Orthorhombic HfZr3NbN5 from first principles

This crystal was built from HfTi3NbN5 (Imm2; itself made from TiN by substitution) by replacing Ti by Zr.

Method
VASP relaxed the cell in r2SCAN, with PBE PAW potentials (N, Zr_sv, Nb_sv, Hf_pv), a 520 eV cutoff, Gaussian smearing of 0.1 eV. A copy was also relaxed with PBEsol (Quantum ESPRESSO) and the machine-learned potential MACE-MPA-0.

Computing times, on virtual CPUs of a shared Intel Xeon server
Method | k-points | One run
r2SCAN (VASP) | 10×10×10 | not given
PBEsol (Quantum ESPRESSO) | 10×10×10 | 6.3 min on 16 CPUs
revTPSS (VASP) | 10×10×10 | not given
MACE-MPA-0 | n/a | 1 s on 1 CPU
One run is the wall time to compute the 10-atom cell from scratch, at fixed geometry with those k-points, plus any analysis of its bands, orbitals and charges, which differs between methods.

The density of states is a broadened average over interpolated bands, and can be 20% or more from the value at the Fermi level itself.

Properties
Property | r2SCAN | PBEsol | MACE-MPA-0
Formation energy (eV/atom) | −1.825 | −1.814 | −1.616
Volume per atom (Å³) | 11.69 | 11.45 | 11.89
Bulk modulus (GPa) | n/a | n/a | 265
Density of states within 0.4 eV of E_F (states/eV per atom) | 0.36 | 0.36 | n/a

It has no band gap in r2SCAN, and the states at the Fermi level are mainly Zr d and Nb d.

Stability
At 0 K, MACE-MPA-0 finds it unstable, with imaginary vibration in a supercell of 80 atoms (down to 62i cm⁻¹).

Structure
The crystal is orthorhombic, Imm2 (No. 44), with a = 3.204 Å, b = 4.545 Å, c = 16.048 Å. Its sites are N 2b (0, 1/2, 0.0031), 2b (1/2, 0, 0.1002), 2b (0, 1/2, 0.1972), 2b (1/2, 0, 0.3007), 2b (0, 1/2, 0.3985); Zr 2a (0, 0, 0.9986), 2a (0, 0, 0.2033), 2a (0, 0, 0.3980); Nb 2a (0, 0, 0.7994); Hf 2a (0, 0, 0.6010).